Relaxed structures from a DFT study of interstitial Cl in ZnTe (F-43m)

They can include metastable forms and reference structures, such as a clean host or a free molecule. Learned potentials proposed many of the starting structures, and made any amorphous part.

A periodic cell (ClTe27Zn27, charge -1), relaxed in r2SCAN+rVV10:
55
Lattice="9.1221 0 -9.1221 0 9.1221 -9.1221 9.1221 9.1221 0" pbc="T T T"
Te 13.679 13.698 -16.858
Te 10.637 10.647 -16.711
Te 16.717 16.726 -16.714
Zn 12.15 9.109 -15.19
Zn 15.164 12.228 -15.161
Zn 12.214 15.181 -15.119
Te 10.629 7.617 -13.664
Te 13.672 10.532 -13.667
Te 7.601 10.65 -13.662
Te 10.478 13.695 -13.659
Cl 13.67 13.723 -13.663
Te 16.86 13.693 -13.679
Te 13.671 16.917 -13.673
Zn 12.184 12.234 -12.173
Zn 15.113 15.171 -12.214
Zn 12.149 6.102 -12.144
Zn 9.101 9.125 -12.117
Zn 15.195 9.108 -12.145
Te 7.558 7.577 -10.658
Te 10.627 4.577 -10.624
Te 13.665 7.617 -10.625
Te 10.633 10.645 -10.636
Te 16.715 10.647 -10.637
Te 4.558 10.65 -10.62
Te 7.597 13.679 -10.62
Te 10.633 16.724 -10.634
Te 13.664 13.688 -10.468
Zn 9.117 0.011 -9.112
Zn 6.086 3.038 -9.073
Zn 12.146 3.05 -9.141
Zn 3.014 6.104 -9.059
Zn 9.107 6.13 -9.109
Zn 6.097 9.125 -9.117
Zn 12.12 9.129 -9.101
Zn 9.11 12.139 -9.108
Te 7.595 4.574 -7.592
Te 4.554 7.615 -7.589
Te 10.65 7.584 -7.565
Te 7.582 10.645 -7.584
Te 13.663 10.646 -7.599
Te 10.621 13.677 -7.597
Zn 6.094 0.067 -6.089
Zn 9.084 3.044 -6.077
Zn 3.03 3.054 -6.071
Zn 0.037 6.103 -6.08
Zn 6.073 6.096 -6.069
Zn 9.116 9.128 -6.096
Te 7.59 7.616 -4.553
Te 10.621 10.649 -4.56
Te 4.547 4.569 -4.547
Zn 3.012 0.07 -3.012
Zn 0.027 3.049 -3.021
Zn 6.073 3.055 -3.026
Zn 9.06 6.105 -3.012
Zn 6.084 6.106 -0.031

A periodic cell (ClTe27Zn27, charge +1), relaxed in r2SCAN+rVV10:
55
Lattice="9.1221 0 -9.1221 0 9.1221 -9.1221 9.1221 9.1221 0" pbc="T T T"
Te 16.88 16.571 -16.881
Te 13.691 13.623 -16.715
Te 10.708 10.728 -16.636
Zn 12.176 15.187 -15.225
Te 13.975 16.688 -13.983
Te 10.652 7.551 -13.691
Te 7.67 10.621 -13.731
Te 13.662 10.635 -13.659
Te 16.718 13.624 -13.686
Te 10.643 13.746 -13.616
Zn 6.104 6.074 -12.18
Zn 9.147 9.091 -12.18
Zn 6.065 12.071 -12.224
Zn 12.146 12.167 -12.14
Cl 11.825 16.532 -11.855
Te 10.656 4.553 -10.651
Te 7.619 7.573 -10.667
Te 13.697 7.553 -10.651
Te 16.637 10.736 -10.71
Te 4.593 10.608 -10.634
Te 10.654 10.594 -10.649
Te 7.518 13.483 -10.618
Te 13.611 13.762 -10.646
Te 10.024 16.438 -10.034
Zn 6.032 3.152 -9.159
Zn 6.044 15.099 -9.17
Zn 9.128 6.078 -9.127
Zn 6.087 9.049 -9.136
Zn 12.188 9.092 -9.14
Zn 9.105 12.04 -9.099
Zn 9.045 0.417 -9.049
Zn 2.983 5.961 -8.913
Te 13.738 10.625 -7.672
Te 7.607 4.566 -7.608
Te 4.538 7.574 -7.589
Te 10.669 7.571 -7.62
Te 7.582 10.537 -7.577
Te 10.621 13.49 -7.52
Zn 6.319 0.07 -6.316
Zn 6.082 6.063 -6.079
Zn 9.143 9.045 -6.083
Zn 6.085 12.101 -6.079
Zn 12.229 12.074 -6.069
Zn 9.154 3.141 -6.034
Zn 3.05 9.09 -6.05
Zn 9.173 15.098 -6.038
Te 4.574 4.511 -4.574
Te 10.639 10.611 -4.597
Te 7.591 7.571 -4.538
Zn 3.501 0.303 -3.499
Zn 0.047 3.053 -3.051
Zn 3.065 6.047 -3.058
Zn 8.914 5.943 -2.99
Zn 6.06 9.091 -3.045
Zn 3.053 3.05 -0.037

A periodic cell (ClTe27Zn27, atomic moments summing to 0.7 μB), relaxed in r2SCAN+rVV10:
55
Lattice="9.1221 0 -9.1221 0 9.1221 -9.1221 9.1221 9.1221 0" pbc="T T T"
Te 10.687 10.676 -16.695
Te 13.691 13.631 -16.723
Te 16.741 16.71 -16.745
Zn 12.216 15.224 -15.21
Te 14.016 16.739 -14.018
Te 10.642 7.566 -13.7
Te 13.675 10.617 -13.674
Te 7.67 10.68 -13.697
Te 16.728 13.63 -13.691
Te 10.663 13.719 -13.671
Zn 9.151 9.119 -12.182
Zn 6.021 12.071 -12.184
Zn 12.165 12.175 -12.163
Zn 15.22 15.229 -12.219
Zn 8.995 15.063 -12.115
Cl 11.848 16.482 -11.888
Te 10.657 4.555 -10.654
Te 7.626 7.581 -10.676
Te 10.653 10.631 -10.651
Te 16.7 10.681 -10.69
Te 13.669 13.73 -10.673
Te 13.703 7.569 -10.643
Te 4.554 10.579 -10.626
Te 7.477 13.494 -10.627
Te 9.941 16.206 -9.933
Zn 6.076 3.118 -9.186
Zn 9.09 0.218 -9.09
Zn 9.134 6.084 -9.129
Zn 6.087 9.052 -9.136
Zn 12.188 9.119 -9.144
Zn 9.096 12.093 -9.096
Zn 6.082 15.154 -9.118
Zn 12.125 15.072 -8.995
Te 13.701 10.685 -7.673
Te 7.612 4.56 -7.615
Te 4.539 7.555 -7.607
Te 10.678 7.581 -7.622
Te 7.587 10.545 -7.584
Te 10.628 13.5 -7.486
Zn 6.266 0.187 -6.267
Zn 9.177 3.11 -6.076
Zn 6.089 6.069 -6.08
Zn 9.14 9.05 -6.081
Zn 3.05 9.097 -6.077
Zn 6.089 12.113 -6.084
Zn 9.122 15.155 -6.083
Zn 12.185 12.074 -6.027
Te 4.566 4.523 -4.568
Te 10.63 10.582 -4.558
Te 7.614 7.553 -4.532
Zn 3.469 0.217 -3.466
Zn 3.061 6.075 -3.056
Zn 0.038 3.048 -3.049
Zn 6.084 9.099 -3.046
Zn 3.05 3.046 -0.026

A periodic cell (ClTe27Zn27, charge +1), relaxed in r2SCAN+rVV10:
55
Lattice="9.1221 0 -9.1221 0 9.1221 -9.1221 9.1221 9.1221 0" pbc="T T T"
Te 10.591 10.593 -16.754
Te 13.671 13.675 -16.752
Te 16.695 16.745 -16.698
Zn 18.037 15.18 -15.102
Te 13.672 10.668 -13.736
Te 7.506 10.763 -13.74
Te 16.628 13.538 -13.674
Te 10.629 13.709 -13.706
Te 13.679 16.713 -13.692
Te 10 7.391 -12.983
Zn 12.17 12.216 -12.224
Zn 15.144 15.134 -12.211
Zn 9.05 9.634 -12.061
Zn 12.131 5.956 -11.912
Te 7.739 7.477 -10.793
Te 4.601 10.642 -10.694
Te 16.653 10.579 -10.658
Te 10.652 16.727 -10.666
Te 13.644 7.633 -10.632
Te 7.605 13.733 -10.624
Te 13.665 13.665 -10.644
Te 10.611 4.372 -10.545
Te 10.705 10.812 -10.527
Zn 6.322 9.245 -9.337
Zn 9.162 6.004 -9.075
Zn 3.055 6.123 -9.14
Zn 15.185 6.12 -9.121
Zn 12.152 9.145 -9.086
Zn 3.087 12.072 -9.08
Zn 15.184 12.143 -9.139
Zn 9.175 12.36 -9.025
Te 4.882 7.598 -7.91
Te 7.578 4.527 -7.609
Te 10.635 7.591 -7.614
Te 7.683 10.679 -7.65
Te 13.647 10.683 -7.576
Te 10.657 13.851 -7.475
Zn 3.437 9.372 -6.58
Zn 6.057 12.126 -6.163
Zn 9.147 3.077 -6.095
Zn 6.094 6.084 -6.077
Zn 12.167 6.087 -6.101
Zn 9.137 9.136 -6.096
Zn 15.159 9.138 -6.086
Zn 3.023 3.094 -6.041
Cl 2.825 7.426 -5.549
Te 7.601 7.611 -4.591
Te 10.642 10.641 -4.566
Te 4.515 4.623 -4.519
Zn 3.05 0.011 -3.059
Zn 6.026 9.108 -3.113
Zn 6.052 3.155 -3.031
Zn 9.11 6.111 -3.049
Zn 9.081 12.088 -3.031
Zn 9.086 9.082 -0.048

A periodic cell (ClTe27Zn27, atomic moments summing to 0.7 μB), relaxed in r2SCAN+rVV10:
55
Lattice="9.1221 0 -9.1221 0 9.1221 -9.1221 9.1221 9.1221 0" pbc="T T T"
Te 13.831 13.48 -16.769
Te 10.639 10.629 -16.735
Te 16.723 16.7 -16.743
Zn 12.319 15.038 -15.284
Zn 9.119 6.086 -15.198
Zn 12.152 9.124 -15.201
Zn 9.149 12.171 -15.201
Zn 15.22 18.226 -15.208
Te 10.659 7.577 -13.676
Te 7.621 10.624 -13.702
Te 13.658 10.661 -13.69
Te 10.681 13.661 -13.691
Te 16.717 13.653 -13.706
Te 13.668 16.682 -13.749
Zn 9.128 9.105 -12.174
Zn 6.087 12.126 -12.171
Zn 12.159 12.184 -12.165
Zn 15.185 15.195 -12.199
Zn 15.057 9.286 -11.995
Te 10.653 4.434 -10.736
Te 7.606 7.565 -10.677
Te 4.568 10.564 -10.692
Te 10.634 10.655 -10.67
Te 7.623 13.628 -10.662
Te 10.61 16.709 -10.676
Te 13.701 7.589 -10.615
Te 16.712 10.7 -10.58
Te 13.685 13.684 -10.643
Zn 9.139 6.009 -9.242
Zn 3.063 12.107 -9.166
Zn 12.145 15.214 -9.152
Zn 6.125 3.159 -9.058
Zn 6.068 9.066 -9.145
Zn 12.252 9.344 -9.144
Zn 9.144 12.158 -9.113
Zn 6.117 15.146 -9.137
Te 11.3 7.118 -8.331
Te 7.657 4.648 -7.551
Te 4.535 7.585 -7.606
Te 7.65 10.537 -7.647
Te 13.741 10.713 -7.555
Te 10.637 13.687 -7.608
Zn 3.027 3.081 -6.077
Zn 6.06 6.121 -6.05
Zn 6.179 12.047 -6.093
Cl 9.853 7.435 -5.991
Zn 8.735 9.351 -5.659
Te 4.569 4.537 -4.554
Te 10.652 10.671 -4.552
Te 7.286 7.619 -4.281
Zn 9.093 6.083 -3.085
Zn 12.139 9.077 -3.091
Zn 9.097 12.134 -3.072
Zn 3.057 6.059 -3.028
Zn 9.116 9.122 -0.008

A periodic cell (ClTe27Zn27, atomic moments summing to 0.7 μB), relaxed in r2SCAN+rVV10:
55
Lattice="9.1221 0 -9.1221 0 9.1221 -9.1221 9.1221 9.1221 0" pbc="T T T"
Te 13.806 13.7 -16.968
Te 10.672 10.658 -16.761
Te 16.755 16.754 -16.791
Zn 12.128 9.098 -15.205
Zn 15.092 12.185 -15.217
Zn 18.183 15.204 -15.218
Cl 12.638 13.877 -13.929
Te 10.591 7.579 -13.699
Te 7.568 10.6 -13.701
Te 13.619 10.593 -13.67
Te 16.625 13.697 -13.713
Te 13.79 16.963 -13.693
Te 10.022 13.197 -13.23
Zn 9.051 9.066 -12.158
Zn 15.165 9.121 -12.183
Zn 18.156 12.197 -12.2
Zn 15.064 15.196 -12.194
Zn 12.072 11.953 -11.979
Te 10.588 4.558 -10.687
Te 13.639 7.6 -10.668
Te 16.696 10.63 -10.666
Te 10.681 16.726 -10.686
Te 7.521 7.544 -10.646
Te 4.555 10.644 -10.646
Te 13.602 13.627 -10.614
Te 7.593 13.665 -10.635
Te 10.546 10.442 -10.487
Zn 9.077 6.054 -9.146
Zn 6.05 9.105 -9.123
Zn 9.061 12.115 -9.083
Zn 15.151 12.136 -9.149
Zn 12.118 15.177 -9.108
Zn 12.111 8.986 -9.024
Te 7.544 4.527 -7.638
Te 4.521 7.575 -7.609
Te 7.529 10.611 -7.569
Te 13.623 10.624 -7.634
Te 10.581 13.663 -7.604
Te 10.572 7.487 -7.513
Zn 12.601 6.391 -6.382
Zn 6.14 0.083 -6.191
Zn 9.033 2.96 -6.21
Zn 6.051 6.061 -6.099
Zn 9.087 9.133 -6.062
Zn 12.132 12.17 -6.097
Te 4.539 4.54 -4.57
Te 7.549 7.594 -4.582
Te 10.585 10.672 -4.576
Zn 3.019 0.086 -3.072
Zn 6.074 3.038 -3.051
Zn 3.012 6.077 -3.066
Zn 9.053 6.186 -3
Zn 0.045 0.03 -0.059
Zn 3.022 3.083 -0.067
Zn 6.153 6.158 -0.121

A periodic cell (ClTe27Zn27, charge -1), relaxed in r2SCAN+rVV10:
55
Lattice="9.1221 0 -9.1221 0 9.1221 -9.1221 9.1221 9.1221 0" pbc="T T T"
Te 13.666 13.643 -16.814
Te 16.744 16.719 -16.795
Te 10.67 10.612 -16.581
Zn 9.141 12.167 -15.208
Te 7.625 10.613 -13.752
Te 10.664 7.565 -13.736
Te 13.723 10.629 -13.733
Te 10.681 13.671 -13.742
Te 16.736 13.672 -13.73
Te 13.684 16.73 -13.732
Zn 9.149 9.109 -12.224
Zn 6.169 12.168 -12.24
Zn 12.197 12.158 -12.216
Zn 15.204 15.216 -12.238
Te 10.662 4.709 -10.691
Te 7.624 7.58 -10.705
Te 13.717 7.593 -10.681
Te 4.781 10.626 -10.712
Te 10.665 10.626 -10.699
Te 16.61 10.642 -10.678
Te 7.623 13.675 -10.69
Te 13.714 13.67 -10.695
Te 10.665 16.541 -10.704
Zn 9.133 6.119 -9.153
Zn 6.159 9.101 -9.16
Zn 12.191 9.123 -9.168
Zn 9.147 12.161 -9.172
Zn 12.199 15.16 -9.167
Zn 15.197 12.175 -9.148
Zn 6.095 15.19 -9.146
Te 4.587 7.587 -7.662
Te 10.655 13.684 -7.651
Te 7.628 4.551 -7.635
Te 10.665 7.591 -7.65
Te 7.621 10.641 -7.644
Te 13.711 10.636 -7.649
Zn 9.135 9.116 -6.162
Zn 12.192 12.184 -6.172
Zn 6.103 6.088 -6.12
Zn 12.215 6.074 -6.145
Zn 3.094 9.086 -6.076
Zn 15.223 9.093 -6.143
Zn 6.085 12.194 -6.144
Zn 9.109 15.209 -6.137
Te 10.658 10.651 -4.771
Te 4.585 4.546 -4.604
Te 7.634 7.594 -4.603
Zn 0.044 3.041 -3.058
Zn 9.135 6.029 -3.108
Zn 3.083 6.116 -3.088
Zn 6.089 9.115 -3.088
Zn 3.008 0.078 -3.042
Cl 1.579 1.494 -1.538
Zn 0.094 0.038 -0.087
Zn 3.006 2.944 -0.119

A periodic cell (ClTe64Zn64, charge -1), relaxed in r2SCAN+rVV10:
129
Lattice="-12.1628 0 12.1628 0 12.1628 12.1628 -12.1628 12.1628 0" pbc="T T T"
Zn -6.064 6.065 0.06
Zn -9.145 9.141 0.067
Zn -6.083 3.044 3.037
Zn -12.165 9.125 3.039
Te -4.559 4.559 4.559
Te -7.602 7.602 4.56
Te -10.645 10.646 4.559
Te -13.683 13.686 4.558
Zn -6.059 0.072 6.06
Zn -3.038 3.044 6.083
Zn -6.08 6.084 6.08
Zn -0.059 6.066 6.066
Zn -15.14 9.14 6.063
Zn -9.124 9.127 6.079
Zn -12.164 12.173 6.082
Zn -9.134 15.153 6.069
Te -7.602 4.56 7.602
Te -10.643 7.602 7.602
Te -4.56 7.602 7.603
Te -7.601 10.644 7.602
Te -13.667 10.664 7.606
Te -16.702 13.7 7.61
Te -10.659 13.671 7.609
Te -13.697 16.704 7.61
Zn -9.146 0.073 9.143
Zn -15.145 6.068 9.135
Zn -9.124 6.082 9.124
Zn -12.168 9.129 9.124
Zn -6.079 9.127 9.124
Zn -0.069 9.142 9.143
Zn -15.214 12.152 9.137
Zn -9.125 12.169 9.126
Zn -18.244 15.203 9.125
Zn -12.156 15.211 9.138
Zn -6.069 15.153 9.133
Zn -15.201 18.245 9.125
Te -10.646 4.559 10.646
Te -7.601 7.602 10.644
Te -16.74 10.625 10.626
Te -10.647 10.646 10.647
Te -4.559 10.646 10.646
Te -13.684 13.679 10.639
Te -16.721 16.72 10.647
Te -10.633 16.732 10.633
Te -13.669 7.608 10.661
Te -19.758 13.699 10.665
Te -7.608 13.671 10.66
Te -13.699 19.756 10.667
Zn -18.226 12.152 12.149
Zn -9.121 3.043 12.166
Zn -12.165 6.088 12.166
Zn -15.213 9.141 12.151
Zn -9.124 9.129 12.167
Zn -3.04 9.125 12.166
Zn -12.17 12.17 12.169
Zn -6.082 12.173 12.164
Zn -15.201 15.197 12.167
Zn -9.139 15.211 12.155
Zn -18.242 18.245 12.166
Zn -12.156 18.225 12.155
Te -13.683 4.56 13.684
Te -16.705 7.61 13.697
Te -10.66 7.609 13.67
Te -13.683 10.637 13.683
Te -19.758 10.664 13.698
Te -7.606 10.664 13.668
Te -22.808 13.685 13.685
Te -16.727 13.679 13.682
Te -10.64 13.679 13.685
Te -4.556 13.686 13.684
Te -19.757 16.704 13.67
Te -13.684 16.72 13.684
Te -7.61 16.704 13.697
Te -16.702 19.757 13.67
Te -10.666 19.756 13.699
Te -13.683 22.81 13.684
Zn -9.135 6.068 15.145
Zn -6.063 9.14 15.142
Zn -15.202 6.087 15.202
Zn -18.244 9.128 15.199
Zn -12.152 9.141 15.212
Zn -21.284 12.168 15.203
Zn -15.199 12.169 15.197
Zn -9.137 12.153 15.213
Zn -24.317 15.218 15.213
Zn -18.228 15.211 15.209
Zn -12.168 15.198 15.2
Zn -15.211 18.228 15.21
Zn -9.125 18.245 15.2
Zn -15.213 24.321 15.213
Te -19.762 19.766 16.546
Te -13.697 7.609 16.706
Te -16.721 10.646 16.721
Te -10.625 10.625 16.74
Te -19.759 13.671 16.705
Te -13.683 13.679 16.725
Te -7.609 13.7 16.703
Te -22.797 16.73 16.731
Te -16.732 16.731 16.732
Te -10.646 16.72 16.721
Te -13.669 19.757 16.702
Te -16.728 22.798 16.73
Zn -15.201 9.128 18.243
Zn -18.241 12.171 18.241
Zn -12.152 12.153 18.224
Zn -15.21 15.211 18.227
Zn -9.125 15.204 18.243
Zn -12.166 18.245 18.241
Zn -18.279 18.302 18.279
Zn -21.23 21.243 18.31
Te -13.699 10.664 19.759
Te -16.705 13.671 19.759
Te -10.666 13.7 19.757
Te -19.763 16.562 19.763
Te -13.67 16.704 19.757
Te -22.991 19.764 19.772
Cl -19.766 19.793 19.77
Te -16.544 19.766 19.762
Te -19.765 23.009 19.765
Zn -21.245 18.303 21.247
Zn -18.313 21.24 21.229
Zn -15.203 12.169 21.285
Zn -12.167 15.206 21.284
Te -13.684 13.685 22.81
Te -16.73 16.731 22.797
Te -22.801 22.798 22.8
Te -19.771 19.763 22.995
Zn -15.212 15.218 24.317
Zn -24.315 24.32 24.316

A periodic cell (ClTe64Zn64, charge +1), relaxed in r2SCAN+rVV10:
129
Lattice="-12.1628 0 12.1628 0 12.1628 12.1628 -12.1628 12.1628 0" pbc="T T T"
Zn -9.164 8.975 0.234
Zn -2.945 0.026 2.945
Zn -6.03 3.053 2.992
Zn -6.09 9.134 3.042
Zn -9.057 5.971 3.111
Zn -12.126 9.05 3.086
Zn -9.117 12.161 3.067
Te -4.538 4.565 4.54
Te -13.634 13.673 4.519
Te -7.595 7.595 4.56
Te -10.636 10.627 4.555
Zn -5.855 0.083 5.853
Zn -9.082 3.043 6.05
Zn -2.994 3.049 6.032
Zn -12.142 6.07 6.084
Zn -6.065 6.081 6.064
Zn -15.182 9.104 6.086
Zn -9.113 9.116 6.082
Zn -3.042 9.133 6.089
Zn -12.144 12.155 6.077
Zn -6.088 12.17 6.089
Zn -9.124 15.218 6.096
Te -7.584 4.557 7.585
Te -10.637 7.599 7.596
Te -4.559 7.595 7.596
Te -13.669 10.633 7.588
Te -7.601 10.637 7.601
Te -16.668 13.698 7.562
Te -10.637 13.677 7.598
Te -13.651 16.712 7.569
Zn -8.678 0.328 8.675
Zn -6.055 3.038 9.082
Zn -12.129 3.089 9.101
Zn -3.114 5.966 9.057
Zn -15.193 6.094 9.111
Zn -9.102 6.089 9.101
Zn -12.155 9.121 9.119
Zn -6.083 9.115 9.113
Zn -18.236 9.15 9.102
Zn -15.184 12.159 9.1
Zn -9.12 12.159 9.119
Zn -3.068 12.161 9.114
Zn -12.159 15.196 9.119
Zn -6.096 15.221 9.126
Zn -9.14 18.274 9.139
Zn -0.239 8.971 9.164
Te -10.631 4.585 10.632
Te -13.681 7.607 10.636
Te -7.596 7.598 10.637
Te -16.709 10.642 10.622
Te -10.637 10.636 10.638
Te -4.554 10.626 10.636
Te -19.721 13.705 10.64
Te -13.677 13.671 10.635
Te -7.598 13.677 10.637
Te -16.744 16.67 10.645
Te -10.638 16.713 10.639
Te -13.81 19.572 10.668
Te -11.291 22.5 11.291
Zn -9.104 3.087 12.128
Zn -18.276 6.15 12.139
Zn -6.085 6.066 12.141
Zn -3.087 9.048 12.124
Zn -18.236 12.129 12.141
Zn -6.076 12.156 12.143
Zn -15.24 3.135 12.15
Zn -12.161 6.106 12.16
Zn -15.198 9.129 12.158
Zn -9.119 9.12 12.154
Zn -12.156 12.156 12.157
Zn -15.218 15.154 12.161
Zn -9.117 15.197 12.159
Zn -12.186 18.155 12.187
Zn -12.262 0.391 12.256
Te -4.519 13.674 13.634
Te -13.584 22.7 13.585
Te -13.683 4.594 13.683
Te -16.733 7.626 13.677
Te -10.634 7.607 13.681
Te -19.792 10.649 13.68
Te -13.68 10.641 13.68
Te -7.587 10.632 13.667
Te -16.744 13.646 13.687
Te -10.634 13.671 13.678
Te -22.748 13.782 13.744
Te -19.755 16.723 13.684
Te -13.705 16.652 13.706
Te -7.568 16.716 13.65
Te -16.731 19.726 13.685
Te -10.666 19.576 13.809
Zn -12.151 3.131 15.237
Zn -15.203 6.125 15.201
Zn -9.113 6.091 15.193
Zn -12.158 9.128 15.197
Zn -6.088 9.101 15.178
Zn -15.206 12.147 15.207
Zn -9.098 12.158 15.183
Zn -18.243 15.193 15.202
Zn -12.161 15.154 15.218
Zn -15.201 18.213 15.201
Te -16.586 22.765 16.584
Te -13.677 7.625 16.733
Te -16.733 10.643 16.734
Te -10.621 10.642 16.709
Te -13.686 13.647 16.746
Te -19.769 13.692 16.735
Te -7.561 13.701 16.665
Te -16.728 16.71 16.728
Te -10.645 16.676 16.741
Te -13.687 19.729 16.732
Te -19.759 19.763 16.724
Te -22.787 16.775 16.758
Zn -9.107 9.143 18.233
Zn -12.139 12.13 18.236
Zn -15.203 15.194 18.242
Zn -18.244 18.239 18.244
Zn -12.141 6.144 18.273
Te -19.497 22.823 19.492
Te -10.639 13.712 19.717
Te -13.678 10.649 19.792
Te -16.736 13.694 19.77
Te -19.779 16.749 19.78
Te -13.683 16.724 19.754
Te -22.817 19.834 19.818
Te -16.725 19.765 19.759
Cl -21.693 22.657 21.672
Te -13.747 13.785 22.745
Te -16.759 16.781 22.789
Te -19.818 19.84 22.814

A periodic cell (ClTe64Zn64, atomic moments summing to 0.7 μB), relaxed in r2SCAN+rVV10:
129
Lattice="-12.1628 0 12.1628 0 12.1628 12.1628 -12.1628 12.1628 0" pbc="T T T"
Zn -0.121 0.207 0.117
Zn -3.04 0.107 3.036
Zn -6.071 3.112 2.991
Zn -6.096 9.132 3.036
Zn -9.127 12.16 3.048
Zn -9.106 5.999 3.122
Te -4.552 4.592 4.549
Te -7.606 7.603 4.565
Te -10.652 10.642 4.557
Te -13.657 13.728 4.561
Zn -5.846 0.15 5.843
Zn -9.111 3.04 6.081
Zn -2.996 3.11 6.067
Zn -12.162 6.082 6.083
Zn -6.082 6.097 6.08
Zn -15.196 9.123 6.082
Zn -9.125 9.132 6.077
Zn -3.035 9.132 6.097
Zn -12.159 12.178 6.071
Zn -6.085 12.171 6.084
Te -7.598 4.566 7.597
Te -10.644 7.606 7.597
Te -4.565 7.603 7.605
Te -13.678 10.65 7.588
Te -7.603 10.644 7.603
Te -16.667 13.741 7.574
Te -10.641 13.688 7.599
Te -13.654 16.754 7.601
Zn -8.687 0.253 8.681
Zn -6.089 3.034 9.11
Zn -12.143 3.065 9.122
Zn -3.127 5.995 9.105
Zn -15.197 6.091 9.11
Zn -9.114 6.097 9.112
Zn -12.162 9.134 9.116
Zn -6.078 9.131 9.124
Zn -15.194 12.182 9.099
Zn -9.12 12.173 9.118
Zn -3.048 12.159 9.125
Zn -12.156 15.215 9.121
Zn -12.314 21.153 9.185
Te -10.639 4.582 10.639
Te -13.681 7.61 10.634
Te -7.598 7.606 10.643
Te -10.639 10.646 10.638
Te -16.713 10.651 10.617
Te -19.749 13.689 10.641
Te -13.679 13.687 10.637
Te -7.599 13.688 10.64
Te -10.645 16.734 10.644
Te -4.558 10.642 10.651
Te -16.764 16.671 10.658
Te -13.826 19.612 10.68
Te -11.365 22.312 11.369
Zn -15.221 3.11 12.146
Zn -9.124 3.064 12.143
Zn -18.268 6.144 12.122
Zn -18.253 12.126 12.147
Zn -12.162 6.106 12.161
Zn -6.087 6.08 12.159
Zn -15.203 9.136 12.152
Zn -9.117 9.134 12.161
Zn -12.159 12.17 12.158
Zn -6.073 12.177 12.156
Zn -15.224 15.168 12.174
Zn -9.122 15.215 12.155
Zn -12.195 18.203 12.194
Zn -15.216 21.277 12.184
Zn -9.182 21.16 12.312
Te -7.601 16.759 13.648
Te -13.684 4.591 13.681
Te -16.731 7.623 13.671
Te -10.635 7.61 13.681
Te -19.799 10.631 13.674
Te -13.679 10.645 13.68
Te -7.589 10.65 13.677
Te -16.748 13.648 13.689
Te -22.784 13.741 13.718
Te -10.638 13.687 13.679
Te -4.564 13.729 13.654
Te -19.764 16.718 13.682
Te -13.711 16.671 13.709
Te -16.738 19.747 13.691
Te -10.679 19.616 13.822
Te -13.754 22.83 13.751
Zn -12.15 3.108 15.216
Zn -15.202 6.125 15.198
Zn -9.113 6.09 15.197
Zn -12.153 9.135 15.203
Zn -6.086 9.121 15.194
Zn -15.211 12.151 15.21
Zn -9.101 12.181 15.192
Zn -18.246 15.198 15.205
Zn -12.177 15.169 15.221
Zn -15.209 18.235 15.207
Zn -12.185 21.279 15.211
Te -16.627 22.787 16.624
Te -13.675 7.621 16.729
Te -16.733 10.634 16.734
Te -10.618 10.651 16.714
Te -13.689 13.647 16.748
Te -19.772 13.685 16.728
Te -7.575 13.742 16.664
Te -16.726 16.713 16.726
Te -22.793 16.757 16.742
Te -13.692 19.749 16.734
Te -19.762 19.761 16.719
Te -10.66 16.675 16.759
Zn -15.205 15.198 18.244
Zn -18.24 18.249 18.238
Zn -21.236 21.335 18.249
Zn -12.13 6.136 18.263
Zn -12.147 12.126 18.255
Zn -21.283 15.219 18.251
Te -19.43 22.866 19.427
Te -10.641 13.697 19.741
Te -13.671 10.629 19.803
Te -16.728 13.685 19.772
Te -19.77 16.744 19.77
Te -13.682 16.719 19.764
Te -22.8 19.821 19.784
Te -16.718 19.762 19.759
Zn -18.248 21.338 21.23
Zn -18.252 15.219 21.282
Zn -21.294 18.277 21.29
Cl -21.62 22.601 21.569
Te -13.72 13.744 22.783
Te -16.745 16.762 22.79
Te -19.79 19.83 22.792
